AuBNBr (P3m1)

This crystal was modelled from AuBNCl (P3m1; itself made from ZnSe by substitution) by replacing Cl by Br.

How was it computed?
VASP relaxed the cell in rev-vdW-DF2, with PBE PAW potentials (B, N, Br, Au), a 520 eV cutoff, Gaussian smearing of 0.1 eV.

Computing times, on virtual CPUs of a shared server
Method | k-points | One run
rev-vdW-DF2 (VASP) | 12×12×5 | 1.7 min on 1 CPU
r2SCAN (VASP) | 12×12×5 | 4.6 min on 1 CPU
One run is the wall time to compute the 4-atom cell from scratch, at fixed geometry with those k-points, plus any analysis of its bands, orbitals and charges, which differs between methods.

The cell's proportions changed by 24% as it relaxed. A machine-learned potential finds that this structure, once disturbed, distorts and gains at least 506 meV per atom. The density of states is a broadened average over interpolated bands, and can be 20% or more from the value at the Fermi level itself. The orbitals' densities at the program's own Fermi level add up to more than the rev-vdW-DF2 density of states. Two such values in three are over 10% too low, and some by half. The formation energy's elemental references include the Br2 molecule. The Fermi velocity is from interpolated bands, which at times puts it 10 to 20% too low.

Where are the atoms?
The crystal is trigonal, P3m1 (No. 156), with a = 3.436 Å, c = 6.386 Å. Its sites are B 1b (1/3, 2/3, 0.090); N 1b (1/3, 2/3, 0.294); Br 1c (2/3, 1/3, 0.890); Au 1c (2/3, 1/3, 0.476).

What does the calculation predict?
Property | rev-vdW-DF2
Formation energy (eV/atom) | 0.657
Volume per atom (Å³) | 16.32
Density of states at E_F (states/eV per atom) | 0.20
Mean Fermi velocity (10⁵ m/s) | 2.0

It has no band gap in rev-vdW-DF2, and the states at the Fermi level are mainly Au d and N p.

What is known of its stability?
In rev-vdW-DF2 it is unstable against its elements.